Orthorhombic Au2Sn2Sb from first principles

The starting structure is a calculated one from the Alexandria database (agm003400916).

The geometry is from r2SCAN (our DFT code, 500 eV cutoff) under symmetry constraints. Values from PBEsol (our DFT code) and the machine-learned potential PET-OMAD-S follow a separate relaxation.

Computing times, on virtual CPUs of a shared AMD EPYC server
Method | k-points | One run
r2SCAN (our DFT code) | 8×8×4 | 2 min on 2 CPUs
r2SCAN (VASP) | 8×8×4 | not given
PBEsol (our DFT code) | 8×8×4 | 1.9 min on 2 CPUs
HSE06 (our DFT code) | 8×8×4 | 2.9 min on 16 CPUs
HSE12s (our DFT code) | 8×8×4 | 1.8 min on 16 CPUs
PET-OMAD-S | n/a | under 1 s on 1 CPU
One run is the wall time to compute the 10-atom cell from scratch, at fixed geometry with those k-points, plus any analysis of its bands, orbitals and charges, which differs between methods.

The density of states is a broadened average over interpolated bands, and can be 20% or more from the value at the Fermi level itself.

The crystal is orthorhombic (Cmc21). Its primitive cell in fractional coordinates:
a, b, c = 6.857, 6.857, 9.472 Å; α, β, γ = 90°, 90°, 142.89°
Sn 0.8896 0.1104 0.7115
Sn 0.1104 0.8896 0.2115
Sn 0.5791 0.4209 0.9226
Sn 0.4209 0.5791 0.4226
Sb 0.6415 0.3585 0.6282
Sb 0.3585 0.6415 0.1282
Au 0.9599 0.0401 0.9887
Au 0.0401 0.9599 0.4887
Au 0.7283 0.2717 0.1274
Au 0.2717 0.7283 0.6274

At 0 K, PBEsol finds no imaginary vibration at the zone centre.

Formation energy (eV/atom): r2SCAN gives −0.031, PBEsol gives −0.071, PET-OMAD-S gives −0.064
Volume per atom (Å³): r2SCAN gives 26.87, PBEsol gives 26.27, PET-OMAD-S gives 26.23
Bulk modulus (GPa): PBEsol gives 53, PET-OMAD-S gives 60
Density of states at E_F (states/eV per atom): r2SCAN gives 0.40, PBEsol gives 0.41
Shear modulus (GPa): PBEsol gives 12, PET-OMAD-S gives 15
Debye temperature from elasticity (K): PBEsol gives 126, PET-OMAD-S gives 143
Highest phonon at Γ (cm⁻¹): PBEsol gives 161, PET-OMAD-S gives 163

It has no band gap in r2SCAN. It has none in HSE06 or HSE12s either.